Orthorhombic NdRh2Cd from first principles

NdRh2Cd was built from NdCo2In (Pmma) by replacing In by Cd, then replacing Co by Rh.

Structure relaxed by PBEsol in the program VASP. Also run on that structure: the hybrid HSE06 (VASP). Relaxed separately: the machine-learned potential MACE-MPA-0.

Computing times, on virtual CPUs of a shared Intel Xeon server
Method | k-points | One run
PBEsol (VASP) | 8×10×6 | not given
r2SCAN (VASP) | 8×10×6 | not given
HSE06 (VASP) | 6×8×6 | not given
HSE12s (VASP) | 6×8×6 | not given
MACE-MPA-0 | n/a | under 1 s on 1 CPU
PBEsol+DMFT (w2dynamics) | 8×6×6 | 10 min on 8 CPUs
One run is the wall time to compute the 8-atom cell from scratch, at fixed geometry with those k-points, plus any analysis of its bands, orbitals and charges, which differs between methods. HSE06 (VASP) takes its exact exchange from every second k-point along each axis. DMFT's k-points and times are for primitive cells, which can have fewer atoms, and one run covers its bands and all the iterations of its loop.

PBEsol: The 4f electrons are frozen in the core as in Nd3+, so there are no 4f levels or moments. HSE06: The 4f electrons are frozen in the core as in Nd3+, so there are no 4f levels or moments. HSE06 tends to make a metal's bands too wide and its moments too large, so a GGA is often nearer to measurement. The density of states is a broadened average over interpolated bands, and can be 20% or more from the value at the Fermi level itself.

The crystal is orthorhombic (Pmma). Its primitive cell in extended XYZ format, in Å:
8
Lattice="5.2538 0 0 0 4.3337 0 0 0 7.002" pbc="T T T"
Rh 2.627 2.167 0
Rh 0 2.167 0
Rh 3.94 0 6.172
Rh 1.313 0 0.83
Cd 3.94 2.167 4.48
Cd 1.313 2.167 2.522
Nd 3.94 0 1.966
Nd 1.313 0 5.036

Property | Method and value
Formation energy (eV/atom) | PBEsol gives −0.400, MACE-MPA-0 gives −0.448
Volume per atom (Å³) | PBEsol gives 19.93, MACE-MPA-0 gives 21.32
Bulk modulus (GPa) | MACE-MPA-0 gives 67
Density of states at E_F (states/eV per atom) | PBEsol gives 0.94, HSE06 gives 0.49
Highest phonon at Γ (cm⁻¹) | MACE-MPA-0 gives 187

It has no band gap in PBEsol, and the states at the Fermi level are mainly Rh d. It has none in HSE06 or HSE12s either. All-electron WC in the program FLEUR disagrees on the density of states at E_F, giving 6.45 states/eV per atom. OFR2 in the program VASP has no result, as it failed a test of convergence. Dynamical mean-field theory (PBEsol+DMFT in w2dynamics; U = 4.5 eV and J = 0.67 eV on Rh d; no 4f states) describes the paramagnet at 600 K. Such results depend on U and J. The paramagnet is a Fermi liquid. It has a mass enhancement of 1.2 and no large unscreened d moment.

At 0 K, r2SCAN in the program VASP finds no imaginary vibration at the zone centre.